Trigonal Hf2ZrRu9C3 from first principles

This crystal was modelled from HfRu3C (Pm-3m) by replacing 33.3% of the Hf by Zr in an ordered pattern.

Structure relaxed by r2SCAN in the program VASP. Also run on that structure: optB86b-vdW (VASP). Relaxed separately: PBEsol (GPAW) and the machine-learned potential SevenNet-l3i5.

Computing times, on virtual CPUs of a shared Intel Xeon server
Method | k-points | One run
r2SCAN (VASP) | 6×6×4 | not given
r2SCAN (GPAW) | 6×6×4 | 3.4 min on 8 CPUs
PBEsol (GPAW) | 6×6×4 | 2.1 min on 6 CPUs
optB86b-vdW (VASP) | 6×6×4 | not given
MS1 (VASP) | 6×6×4 | not given
SevenNet-l3i5 | n/a | 1.1 s on 1 CPU
One run is the wall time to compute the 15-atom cell from scratch, at fixed geometry with those k-points, plus any analysis of its bands, orbitals and charges, which differs between methods.

The formation energy's elemental references include diamond-cubic C. The density of states is a broadened average over interpolated bands, and can be 20% or more from the value at the Fermi level itself. The k-mesh alone can make changes of about 3% in the density of states, so its trend here is hardly resolved.

Trigonal, P-3m1 (No. 164), with a = 5.747 Å, c = 7.043 Å
C 2d (1/3, 2/3, 0.167), 1b (0, 0, 1/2)
Ru 3e (0, 1/2, 0), 6i (0.1671, 0.3342, 0.334)
Zr 1a (0, 0, 0)
Hf 2d (2/3, 1/3, 0.333)

Property | r2SCAN | PBEsol | SevenNet-l3i5 | optB86b-vdW
Formation energy (eV/atom) | −0.425 | −0.376 | −0.374 | n/a
Volume per atom (Å³) | 13.43 | 13.20 | 13.70 | n/a
Bulk modulus (GPa) | n/a | n/a | 258 | n/a
Density of states within 0.4 eV of E_F (states/eV per atom) | 0.30 | 0.33 | n/a | 0.34

It has no band gap in r2SCAN, and the states at the Fermi level are mainly Ru d.

At 0 K, SevenNet-l3i5 finds no imaginary vibration in a supercell of 60 atoms.